Mg2La3Ag (P4/mmm)

Mg2La3Ag was built from Mg2Sc3Ag (P4/mmm) by replacing Sc by La.

r2SCAN: meta-GGA DFT (our DFT code), gave the structure
HSE06: hybrid DFT (our DFT code), relaxed for itself

Computing times, on virtual CPUs of a shared Intel Xeon server
Method | k-points | One run
r2SCAN (our DFT code) | 11×11×4 | 83 s on 1 CPU
MS0 (VASP) | 11×11×4 | not given
r2SCAN+D3(BJ)-ATM (our DFT code) | 11×11×4 | 54 s on 1 CPU
HSE06 (our DFT code) | 9×9×3 | 64 s on 6 CPUs
One run is the wall time to compute the 6-atom cell from scratch, at fixed geometry with those k-points, plus any analysis of its bands, orbitals and charges, which differs between methods.

The plasma energy is the unscreened one, from the bands' slopes on the Fermi surface, which was sampled on a fine grid of its own, and not on the k-mesh. It is not the plasmon's energy, which is shifted by transitions between bands. Among metals that have been measured, Drude fits to optical data mostly come within 10% of such values for simple and noble metals. They are up to about 40% lower for transition metals and their compounds, and lower still for strongly correlated ones. The mean over directions is a root mean square. The resistivity is only the part that phonons cause in a perfect, ordered crystal, by the Boltzmann equation with harmonic phonons and no thermal expansion. In tests, half of 74 compounds measured 1.1 to 2 times r2SCAN's value, or 1.2 to 2.1 times PBEsol's, in part from their defects. A quarter measured more, carbides often several times as much, and a few about a third less than was computed. With a mean free path under about 3 nm a real metal's resistivity begins to saturate. That is left out, and may be why PBEsol puts titanium's and vanadium's about 25% high. Vanadium's is 60% high in r2SCAN, which makes its coupling too strong. The mean over directions is the inverse of the mean conductivity, and is near a polycrystal's value. HSE06 tends to make a metal's bands too wide and its moments too large, so a GGA is often nearer to measurement.

The crystal is tetragonal (P4/mmm). Its primitive cell in fractional coordinates:
a, b, c = 3.942, 3.942, 11.625 Å; α, β, γ = 90°, 90°, 90°
Mg 0.5 0.5 0.168
Mg 0.5 0.5 0.832
La 0 0 0
La 0 0 0.3438
La 0 0 0.6562
Ag 0.5 0.5 0.5

Method | Formation energy (eV/atom) | Volume per atom (Å³) | Resistivity from phonons at 300 K (mean over directions), in μΩ cm | Drude plasma energy (mean over directions), in eV
r2SCAN | −0.171 | 30.11 | 73.2 | 3.26
HSE06 | −0.205 | 30.32 | n/a | n/a

It has no band gap in r2SCAN, and the states at the Fermi level are mainly La d. It has none in HSE06 either.

At 0 K, r2SCAN finds no imaginary vibration in a supercell of 108 atoms.